Relaxed structures: InGa3P3Sb

In InGa3P3Sb, one In atom in 4 was replaced by Si, Cd or Pb. All runs used one cell of 32 atoms, in which the atoms and the lattice relaxed.

InGa3P3Sb (Pm), relaxed in LDA (CP2K):
{"group": "Pm", "cell": {"a": 6.968, "b": 4.008, "c": 6.983, "beta": 109.6}, "sites": [["Ga", "1a", 0.5131, 0, 0.4839], ["Ga", "1a", 0.9981, 0, 0.0013], ["Ga", "1b", 0.5083, 0.5, 0.0196], ["In", "1b", 0.9798, 0.5, 0.4919], ["P", "1a", 0.3769, 0, 0.1253], ["P", "1a", 0.8655, 0, 0.637], ["P", "1b", 0.8705, 0.5, 0.1109], ["Sb", "1b", 0.3877, 0.5, 0.6301]]}

Si substituting for In in InGa3P3Sb (Pm), 1 in 4, relaxed in r2SCAN (our DFT code):
32
Lattice="4.6703 0 6.5876 -7.0064 8.0937 0.0007 -7.0064 -8.0937 0.0007" pbc="T T T"
Ga -7.027 -4.029 0.08
Ga -10.489 -2.005 0.147
Ga -3.483 -2.042 0.146
Ga -0.021 -0.018 0.079
Ga -10.503 2.023 0.143
Ga -3.528 2.023 0.179
P -8.158 -1.972 0.702
P -8.176 2.023 0.721
P -8.158 6.019 0.702
P -4.662 -4.053 0.822
P -11.668 0.006 0.822
P -4.648 -0.009 0.796
P -4.648 4.056 0.796
P -1.198 2.023 0.922
Ga -4.609 -4.04 3.186
In -1.285 -2.062 3.234
In -8.291 -1.985 3.235
Ga -11.615 -0.007 3.186
Ga -4.498 0.051 3.156
Si -1.289 2.023 3.246
Ga -4.498 3.996 3.156
In -8.33 2.023 3.251
P -2.309 0.156 4.085
Sb -5.773 2.023 4.146
Sb 1.109 2.023 4.128
P -2.309 3.891 4.085
P -2.5 -4.063 4.239
Sb -5.728 -1.965 4.151
P -9.506 0.016 4.24
Sb -5.728 6.012 4.151
Ga -2.315 0.055 6.572
Ga -2.315 3.992 6.572

Si substituting for In in InGa3P3Sb (Pm), 1 in 4, relaxed in PBEsol (our DFT code):
32
Lattice="4.6552 0 6.5683 -6.9792 8.0647 -0.0025 -6.9792 -8.0647 -0.0025" pbc="T T T"
Ga -7.001 -4.017 0.079
Ga -10.45 -1.998 0.146
Ga -3.471 -2.034 0.149
Ga -0.022 -0.016 0.082
Ga -10.464 2.016 0.141
Ga -3.512 2.016 0.182
P -8.126 -1.965 0.696
P -8.144 2.016 0.715
P -8.126 5.998 0.696
P -4.647 -4.039 0.811
P -11.626 0.007 0.809
P -4.633 -0.011 0.786
P -4.633 4.043 0.786
P -1.19 2.016 0.915
Ga -4.475 0.052 3.137
Ga -4.475 3.98 3.137
Ga -4.59 -4.025 3.168
In -1.278 -2.057 3.224
In -8.257 -1.975 3.221
Ga -11.57 -0.007 3.165
In -8.298 2.016 3.236
Si -1.279 2.016 3.236
Sb -5.702 -1.955 4.138
P -2.298 0.15 4.074
Sb -5.75 2.016 4.131
Sb 1.11 2.016 4.121
P -2.298 3.883 4.074
Sb -5.702 5.987 4.138
P -2.49 -4.049 4.227
P -9.469 0.017 4.225
Ga -2.304 0.054 6.548
Ga -2.304 3.979 6.548

Si substituting for In in InGa3P3Sb (Pm), 1 in 4, relaxed in LDA (CP2K):
32
Lattice="4.6242 0 6.5221 -6.9307 8.0076 -0.0039 -6.9307 -8.0076 -0.0039" pbc="T T T"
Ga -6.949 -3.99 0.079
Ga -10.378 -1.985 0.138
Ga -3.447 -2.019 0.142
Ga -0.018 -0.014 0.083
Ga -10.391 2.002 0.134
Ga -3.487 2.002 0.175
P -8.069 -1.952 0.688
P -8.087 2.002 0.706
P -8.069 5.955 0.688
P -4.612 -4.01 0.807
P -11.543 0.006 0.803
P -4.6 -0.01 0.782
P -4.6 4.014 0.782
P -1.181 2.002 0.907
Ga -4.561 -3.998 3.149
Ga -11.492 -0.006 3.145
Ga -4.448 0.05 3.119
Ga -4.448 3.953 3.119
In -8.198 -1.96 3.196
In -1.267 -2.043 3.2
In -8.236 2.002 3.209
Si -1.27 2.002 3.214
P -2.282 0.147 4.044
P -2.282 3.857 4.044
Sb -5.665 -1.943 4.105
Sb -5.71 2.002 4.099
Sb 1.103 2.002 4.09
Sb -5.665 5.947 4.105
P -2.472 -4.022 4.197
P -9.402 0.018 4.193
Ga -2.283 0.052 6.5
Ga -2.283 3.951 6.5

Cd substituting for In in InGa3P3Sb (Pm), 1 in 4, relaxed in r2SCAN (our DFT code):
32
Lattice="4.6331 0 6.6366 -7.0184 8.0542 0.0487 -7.0184 -8.0542 0.0487" pbc="T T T"
Ga -7.04 -0.014 0.057
Ga -3.479 2.014 0.136
Ga -7.04 4.041 0.057
Ga -10.509 -2.02 0.208
Ga -3.491 -2.007 0.159
Ga -10.512 2.014 0.209
P -8.166 -6.041 0.772
P -8.184 -2.029 0.813
P -8.181 2.014 0.804
P -8.184 6.056 0.813
P -4.668 -4.025 0.867
P -11.687 -0.002 0.915
P -4.66 0.003 0.884
P -4.66 4.024 0.884
Cd -1.398 2.014 3.222
Ga -4.578 -4.051 3.251
In -8.352 -2.037 3.342
In -1.334 -1.99 3.294
Ga -11.596 0.024 3.3
Ga -4.537 -0.008 3.269
In -8.335 2.014 3.332
Ga -4.537 4.035 3.269
Sb 1.145 2.014 4.172
P -2.459 -4.025 4.256
Sb -5.802 -2.019 4.251
P -9.477 -0.002 4.304
P -2.446 0.009 4.299
Sb -5.788 2.014 4.252
P -2.446 4.018 4.299
Sb -5.802 6.046 4.251
Ga 4.607 0.017 6.628
Ga -2.411 -4.044 6.677

Cd substituting for In in InGa3P3Sb (Pm), 1 in 4, relaxed in PBEsol (our DFT code):
32
Lattice="4.6165 0 6.6181 -6.9836 8.0255 0.0419 -6.9836 -8.0255 0.0419" pbc="T T T"
Ga -7.001 -0.014 0.052
Ga -3.461 2.006 0.13
Ga -7.001 4.027 0.052
Ga -10.459 -2.011 0.201
Ga -3.476 -2.001 0.159
Ga -10.463 2.006 0.204
P -8.128 -6.019 0.766
P -8.142 -2.02 0.802
P -8.139 2.006 0.793
P -8.142 6.033 0.802
P -4.648 -4.011 0.858
P -11.631 -0.002 0.9
P -4.638 0.005 0.871
P -4.638 4.008 0.871
Ga -4.554 -4.042 3.235
Ga -4.507 -0.008 3.247
Cd -1.395 2.006 3.201
Ga -4.507 4.021 3.247
In -8.31 -2.027 3.321
In -1.326 -1.986 3.279
Ga -11.538 0.029 3.277
In -8.289 2.006 3.311
P -2.441 -4.012 4.244
Sb -5.768 -2.01 4.233
Sb -5.753 2.006 4.235
Sb 1.125 2.006 4.157
Sb -5.768 6.023 4.233
P -9.425 -0.001 4.286
P -2.419 0.017 4.28
P -2.419 3.996 4.28
Ga 4.593 0.017 6.615
Ga -2.391 -4.029 6.657

Cd substituting for In in InGa3P3Sb (Pm), 1 in 4, relaxed in HSE06 (our DFT code):
32
Lattice="4.6386 0 6.6348 -7.0342 8.0685 0.054 -7.0342 -8.0685 0.054" pbc="T T T"
Ga -7.059 -0.015 0.062
Ga -3.489 2.017 0.142
Ga -7.059 4.049 0.062
Ga -10.533 -2.024 0.215
Ga -3.499 -2.01 0.161
Ga -10.535 2.017 0.215
P -8.184 -6.051 0.783
P -8.205 -2.033 0.825
P -8.202 2.017 0.816
P -8.205 6.067 0.825
P -4.681 -4.032 0.866
P -11.715 -0.002 0.92
P -4.675 0.003 0.884
P -4.675 4.031 0.884
Cd -1.403 2.017 3.235
Ga -4.587 -4.057 3.253
In -1.339 -1.994 3.299
Ga -11.621 0.022 3.307
Ga -4.552 -0.009 3.272
In -8.355 2.017 3.341
Ga -4.552 4.044 3.272
In -8.374 -2.04 3.353
Sb -5.882 -6.051 4.226
P -2.461 -4.033 4.256
Sb -5.821 -2.025 4.254
P -9.495 -0.002 4.31
P -2.454 0.004 4.3
Sb -5.806 2.017 4.255
P -2.454 4.03 4.3
Sb -5.821 6.059 4.254
Ga 4.612 0.016 6.627
Ga -2.422 -4.05 6.681

Cd substituting for In in InGa3P3Sb (Pm), 1 in 4, relaxed in LDA (CP2K):
32
Lattice="4.5875 0 6.5734 -6.9374 7.9685 0.04 -6.9374 -7.9685 0.04" pbc="T T T"
Ga -6.952 -0.014 0.05
Ga -3.438 1.992 0.126
Ga -6.952 3.998 0.05
Ga -10.391 -1.997 0.193
Ga -3.453 -1.987 0.153
Ga -10.393 1.992 0.196
P -8.074 -5.976 0.76
P -8.089 -2.006 0.792
P -8.085 1.992 0.783
P -8.089 5.99 0.792
P -4.616 -3.983 0.853
P -11.553 -0.001 0.893
P -4.608 0.005 0.864
P -4.608 3.979 0.864
Ga -4.524 -4.013 3.216
Ga -4.485 -0.009 3.226
Cd -1.369 1.992 3.187
Ga -4.485 3.993 3.226
In -8.252 -2.014 3.293
In -1.314 -1.971 3.253
Ga -11.461 0.029 3.256
In -8.232 1.992 3.284
Sb 1.123 1.992 4.131
P -2.423 -3.982 4.215
Sb -5.733 -1.999 4.201
P -2.408 0.015 4.249
Sb -5.717 1.992 4.204
P -2.408 3.969 4.249
Sb -5.733 5.983 4.201
P -9.361 -0.002 4.255
Ga -2.37 -4.001 6.612
Ga 4.568 0.017 6.572

Pb substituting for In in InGa3P3Sb (Pm), 1 in 4, relaxed in r2SCAN (our DFT code):
32
Lattice="4.7089 0 6.6546 -7.0769 8.1606 0.0096 -7.0769 -8.1606 0.0096" pbc="T T T"
Ga -3.525 -2.042 0.147
Ga -7.11 0.001 0.052
Ga -7.11 4.079 0.052
Ga -10.602 -2.038 0.157
Ga -10.601 2.04 0.154
Ga -3.573 2.04 0.191
P -8.276 -6.12 0.647
P -8.266 -2.044 0.745
P -8.266 6.125 0.745
P -4.705 -4.082 0.823
P -11.781 0.002 0.833
P -4.714 -0.011 0.84
P -8.267 2.04 0.752
P -4.714 4.091 0.84
Ga -4.58 -4.043 3.205
Ga -11.657 -0.037 3.215
Ga -4.619 0.006 3.228
Ga -4.619 4.075 3.228
In -8.375 -2.033 3.282
In -1.298 -2.047 3.273
In -8.388 2.04 3.29
Pb -1.245 2.04 3.291
P -2.457 -4.076 4.227
Sb -5.818 -2.04 4.211
P -9.534 -0.004 4.237
Sb -5.827 2.04 4.209
Sb -5.818 6.121 4.211
Sb -5.68 -6.12 4.261
P -2.497 -0.045 4.27
P -2.497 4.126 4.27
Ga -2.384 -4.059 6.653
Ga -2.384 8.139 6.653

Pb substituting for In in InGa3P3Sb (Pm), 1 in 4, relaxed in PBEsol (our DFT code):
32
Lattice="4.6887 0 6.6337 -7.0437 8.1323 0.0075 -7.0437 -8.1323 0.0075" pbc="T T T"
Ga -7.077 0.002 0.05
Ga -7.077 4.064 0.05
Ga -10.555 -2.03 0.159
Ga -3.511 -2.036 0.151
Ga -10.554 2.033 0.154
Ga -3.563 2.033 0.203
P -8.237 -6.099 0.651
P -8.227 -2.036 0.74
P -8.228 2.033 0.746
P -8.227 6.102 0.74
P -4.689 -4.069 0.81
P -11.733 0.003 0.817
P -4.698 -0.014 0.829
P -4.698 4.08 0.829
Ga -4.558 -4.026 3.183
Ga -11.602 -0.04 3.19
Ga -4.595 0.008 3.207
Ga -4.595 4.058 3.207
In -8.334 -2.026 3.269
In -1.29 -2.041 3.261
In -8.349 2.033 3.275
Pb -1.223 2.033 3.289
P -2.445 -4.063 4.213
Sb -5.786 -2.031 4.199
P -9.489 -0.004 4.221
Sb -5.798 2.033 4.195
Sb -5.786 6.097 4.199
Sb -5.63 -6.099 4.259
P -2.482 -0.044 4.256
P -2.482 4.111 4.256
Ga -2.373 -4.045 6.631
Ga -2.373 8.111 6.631

Pb substituting for In in InGa3P3Sb (Pm), 1 in 4, relaxed in LDA (CP2K):
32
Lattice="4.6529 0 6.583 -6.9859 8.0709 0.0046 -6.9859 -8.0709 0.0046" pbc="T T T"
Ga -6.999 -4.014 0.005
Ga -7.007 0.008 0.044
Ga -7.007 4.028 0.044
Ga -6.999 8.05 0.005
Ga -10.466 -2.013 0.149
Ga -3.481 -2.022 0.145
Ga -10.467 2.018 0.145
Ga -3.527 2.018 0.187
P -8.165 -6.053 0.67
P -8.154 -2.014 0.726
P -8.157 2.018 0.735
P -8.154 6.05 0.726
P -4.647 -4.038 0.805
P -11.633 0.003 0.81
P -4.653 -0.012 0.819
P -4.653 4.048 0.819
Ga -4.533 -4.001 3.163
In -8.262 -2.002 3.238
In -1.277 -2.033 3.233
Ga -11.519 -0.035 3.168
Ga -4.553 0.011 3.181
In -8.28 2.018 3.246
Ga -4.553 4.025 3.181
Pb -1.229 2.018 3.262
Sb -5.631 -6.053 4.203
P -2.434 -4.036 4.187
Sb -5.737 -2.01 4.162
P -9.42 0 4.191
P -2.446 -0.031 4.211
Sb -5.75 2.018 4.158
P -2.446 4.066 4.211
Sb -5.737 6.045 4.162
